Sr2AuGaO4 (P4/mmm)

This crystal was derived from Ca2AuGaO4 (P4/mmm; itself made from SrFeO2 by substitution) by replacing Ca by Sr.

Structure relaxed by PBE in the program VASP. Relaxed separately: the machine-learned potential SevenNet-0.

Computing times, on virtual CPUs of a shared server
Method | k-points | One run
PBE (VASP) | 10×10×6 | 4.6 min on 2 CPUs
SevenNet-0 | n/a | under 1 s on 1 CPU
One run is the wall time to compute the 8-atom cell from scratch, at fixed geometry with those k-points, plus any analysis of its bands, orbitals and charges, which differs between methods.

A machine-learned potential finds that this structure, once disturbed, distorts and gains at least 107 meV per atom. The density of states is a broadened average over interpolated bands, and can be 20% or more from the value at the Fermi level itself. The k-mesh alone can make changes of about 3% in the density of states, so its trend here is hardly resolved.

Tetragonal, P4/mmm (No. 123), with a = 4.217 Å, c = 6.853 Å
O 2f (0, 1/2, 0), 2e (0, 1/2, 1/2)
Sr 2h (1/2, 1/2, 0.248)
Ga 1b (0, 0, 1/2)
Au 1a (0, 0, 0)

Formation energy (eV/atom): PBE gives −1.698, SevenNet-0 gives −1.732
Volume per atom (Å³): PBE gives 15.23, SevenNet-0 gives 15.09
Bulk modulus (GPa): SevenNet-0 gives 100
Density of states at E_F (states/eV per atom): PBE gives 0.15

It has no band gap in PBE.

At 0 K, SevenNet-0 finds it unstable, with imaginary vibration at the zone centre (down to 62i cm⁻¹).